Relaxed structures: Co2ZrSi2

In Co2ZrSi2, every Co atom was replaced by Fe, Mo or W. Each began in the structure of Co2ZrSi2, and the atoms and the lattice relaxed within its symmetry.

W2ZrSi2 (I4/mmm), held on the lattice of Co2ZrSi2, relaxed in PBEsol (VASP):
{"group": "I4/mmm", "cell": {"a": 3.705, "c": 9.581}, "sites": [["Si", "4e", 0, 0, 0.395], ["W", "4d", 0, 0.5, 0.25], ["Zr", "2a", 0, 0, 0]]}
